Relaxed structures: NbN

Shear strain was applied to NbN between [0001] and [1-100]. The strain is the decrease of the right angle between them, in hundredths of a radian. Only the atoms relaxed in the strained cells.

NbN (P63/mmc), relaxed in BLYP (VASP):
{"group": "P6_3/mmc", "cell": {"a": 3.016, "c": 5.66}, "sites": [["N", "2a", 0, 0, 0], ["Nb", "2c", "1/3", "2/3", 0.25]]}

NbN (P63/mmc), relaxed in r2SCAN-L (VASP):
{"group": "P6_3/mmc", "cell": {"a": 2.975, "c": 5.596}, "sites": [["N", "2a", 0, 0, 0], ["Nb", "2c", "1/3", "2/3", 0.25]]}

NbN (P63/mmc), relaxed in optB88-vdW (CP2K):
{"group": "P6_3/mmc", "cell": {"a": 2.981, "c": 5.601}, "sites": [["N", "2a", 0, 0, 0], ["Nb", "2c", "1/3", "2/3", 0.25]]}

NbN (P63/mmc), +1.12% shear strain between [0001] and [1-100], relaxed in r2SCAN (our DFT code):
{"group": "C2/m", "cell": {"a": 5.143, "b": 2.97, "c": 5.581, "beta": 90.64}, "sites": [["N", "2a", 0, 0, 0], ["N", "2c", 0, 0, 0.5], ["Nb", "4i", 0.1666, 0.5, 0.25]]}

NbN (P63/mmc), +1.12% shear strain between [0001] and [1-100], relaxed in PBEsol (our DFT code):
{"group": "C2/m", "cell": {"a": 5.125, "b": 2.959, "c": 5.507, "beta": 90.64}, "sites": [["N", "2a", 0, 0, 0], ["N", "2c", 0, 0, 0.5], ["Nb", "4i", 0.1666, 0.5, 0.25]]}

NbN (P63/mmc), +1.12% shear strain between [0001] and [1-100], relaxed in BLYP (VASP):
{"group": "C2/m", "cell": {"a": 5.224, "b": 3.016, "c": 5.66, "beta": 90.64}, "sites": [["N", "2a", 0, 0, 0], ["N", "2c", 0, 0, 0.5], ["Nb", "4i", 0.1666, 0.5, 0.25]]}

NbN (P63/mmc), +1.12% shear strain between [0001] and [1-100], relaxed in r2SCAN-L (VASP):
{"group": "C2/m", "cell": {"a": 5.153, "b": 2.975, "c": 5.596, "beta": 90.64}, "sites": [["N", "2a", 0, 0, 0], ["N", "2c", 0, 0, 0.5], ["Nb", "4i", 0.1666, 0.5, 0.25]]}

NbN (P63/mmc), +1.12% shear strain between [0001] and [1-100], relaxed in HSE06 (our DFT code):
{"group": "C2/m", "cell": {"a": 5.11, "b": 2.95, "c": 5.545, "beta": 90.64}, "sites": [["N", "2a", 0, 0, 0], ["N", "2c", 0, 0, 0.5], ["Nb", "4i", 0.1666, 0.5, 0.25]]}

NbN (P63/mmc), +1.12% shear strain between [0001] and [1-100], relaxed in optB88-vdW (CP2K):
{"group": "C2/m", "cell": {"a": 5.164, "b": 2.981, "c": 5.601, "beta": 90.64}, "sites": [["N", "2a", 0, 0, 0], ["N", "2c", 0, 0, 0.5], ["Nb", "4i", 0.1666, 0.5, 0.25]]}

NbN (P63/mmc), +2.25% shear strain between [0001] and [1-100], relaxed in r2SCAN (our DFT code):
{"group": "C2/m", "cell": {"a": 5.144, "b": 2.97, "c": 5.582, "beta": 91.29}, "sites": [["N", "2a", 0, 0, 0], ["N", "2c", 0, 0, 0.5], ["Nb", "4i", 0.1665, 0.5, 0.25]]}

NbN (P63/mmc), +2.25% shear strain between [0001] and [1-100], relaxed in PBEsol (our DFT code):
{"group": "C2/m", "cell": {"a": 5.125, "b": 2.959, "c": 5.507, "beta": 91.29}, "sites": [["N", "2a", 0, 0, 0], ["N", "2c", 0, 0, 0.5], ["Nb", "4i", 0.1665, 0.5, 0.25]]}

NbN (P63/mmc), +2.25% shear strain between [0001] and [1-100], relaxed in BLYP (VASP):
{"group": "C2/m", "cell": {"a": 5.224, "b": 3.016, "c": 5.66, "beta": 91.29}, "sites": [["N", "2a", 0, 0, 0], ["N", "2c", 0, 0, 0.5], ["Nb", "4i", 0.1665, 0.5, 0.25]]}

NbN (P63/mmc), +2.25% shear strain between [0001] and [1-100], relaxed in r2SCAN-L (VASP):
{"group": "C2/m", "cell": {"a": 5.154, "b": 2.975, "c": 5.596, "beta": 91.29}, "sites": [["N", "2a", 0, 0, 0], ["N", "2c", 0, 0, 0.5], ["Nb", "4i", 0.1665, 0.5, 0.25]]}

NbN (P63/mmc), +2.25% shear strain between [0001] and [1-100], relaxed in HSE06 (our DFT code):
{"group": "C2/m", "cell": {"a": 5.111, "b": 2.95, "c": 5.545, "beta": 91.29}, "sites": [["N", "2a", 0, 0, 0], ["N", "2c", 0, 0, 0.5], ["Nb", "4i", 0.1665, 0.5, 0.25]]}

NbN (P63/mmc), +2.25% shear strain between [0001] and [1-100], relaxed in optB88-vdW (CP2K):
{"group": "C2/m", "cell": {"a": 5.164, "b": 2.981, "c": 5.601, "beta": 91.29}, "sites": [["N", "2a", 0, 0, 0], ["N", "2c", 0, 0, 0.5], ["Nb", "4i", 0.1665, 0.5, 0.25]]}

NbN (P63/mmc), +3.38% shear strain between [0001] and [1-100], relaxed in r2SCAN (our DFT code):
{"group": "C2/m", "cell": {"a": 5.144, "b": 2.97, "c": 5.582, "beta": 91.94}, "sites": [["N", "2a", 0, 0, 0], ["N", "2c", 0, 0, 0.5], ["Nb", "4i", 0.1663, 0.5, 0.25]]}

NbN (P63/mmc), +3.38% shear strain between [0001] and [1-100], relaxed in PBEsol (our DFT code):
{"group": "C2/m", "cell": {"a": 5.125, "b": 2.959, "c": 5.507, "beta": 91.94}, "sites": [["N", "2a", 0, 0, 0], ["N", "2c", 0, 0, 0.5], ["Nb", "4i", 0.1662, 0.5, 0.25]]}

NbN (P63/mmc), +3.38% shear strain between [0001] and [1-100], relaxed in BLYP (VASP):
{"group": "C2/m", "cell": {"a": 5.225, "b": 3.016, "c": 5.66, "beta": 91.94}, "sites": [["N", "2a", 0, 0, 0], ["N", "2c", 0, 0, 0.5], ["Nb", "4i", 0.1663, 0.5, 0.25]]}

NbN (P63/mmc), +3.38% shear strain between [0001] and [1-100], relaxed in r2SCAN-L (VASP):
{"group": "C2/m", "cell": {"a": 5.154, "b": 2.975, "c": 5.597, "beta": 91.94}, "sites": [["N", "2a", 0, 0, 0], ["N", "2c", 0, 0, 0.5], ["Nb", "4i", 0.1663, 0.5, 0.25]]}

NbN (P63/mmc), +3.38% shear strain between [0001] and [1-100], relaxed in HSE06 (our DFT code):
{"group": "C2/m", "cell": {"a": 5.111, "b": 2.95, "c": 5.545, "beta": 91.94}, "sites": [["N", "2a", 0, 0, 0], ["N", "2c", 0, 0, 0.5], ["Nb", "4i", 0.1664, 0.5, 0.25]]}

NbN (P63/mmc), +3.38% shear strain between [0001] and [1-100], relaxed in optB88-vdW (CP2K):
{"group": "C2/m", "cell": {"a": 5.165, "b": 2.981, "c": 5.602, "beta": 91.94}, "sites": [["N", "2a", 0, 0, 0], ["N", "2c", 0, 0, 0.5], ["Nb", "4i", 0.1663, 0.5, 0.25]]}
